Relaxed structures: Al2B3N4P

In Al2B3N4P at 4.5 GPa, every P atom was replaced by As or Sb. Each began in the structure of Al2B3N4P, and the atoms and the lattice relaxed at 4.5 GPa within its symmetry.

Al2B3N4As (Cm), at 4.5 GPa, relaxed in rev-vdW-DF2 (VASP):
{"group": "Cm", "cell": {"a": 21.806, "b": 2.91, "c": 3.421, "beta": 90.55}, "sites": [["Al", "2a", 0.1071, 0.5, 0.2812], ["Al", "2a", 0.2929, 0.5, 0.0569], ["As", "2a", 0.3706, 0.5, 0.5563], ["B", "2a", 0.0073, 0, 0.0073], ["B", "2a", 0.1897, 0, 0.8257], ["B", "2a", 0.423, 0, 0.6943], ["N", "2a", 0.0609, 0, 0.2308], ["N", "2a", 0.1574, 0.5, 0.7513], ["N", "2a", 0.2452, 0, 0.0353], ["N", "2a", 0.4784, 0, 0.9041]]}

Al2B3N4Sb (Cm), at 4.5 GPa, relaxed in rev-vdW-DF2 (VASP):
{"group": "Cm", "cell": {"a": 24.191, "b": 2.823, "c": 3.293, "beta": 91.9}, "sites": [["Al", "2a", 0.1095, 0.5, 0.7967], ["Al", "2a", 0.2816, 0.5, 0.9829], ["B", "2a", 0.0115, 0, 0.9282], ["B", "2a", 0.1872, 0, 0.27], ["B", "2a", 0.4239, 0, 0.9887], ["N", "2a", 0.0663, 0, 0.8202], ["N", "2a", 0.1574, 0.5, 0.3328], ["N", "2a", 0.2384, 0, 0.0838], ["N", "2a", 0.4819, 0, 0.9731], ["Sb", "2a", 0.3748, 0.5, 0.4805]]}
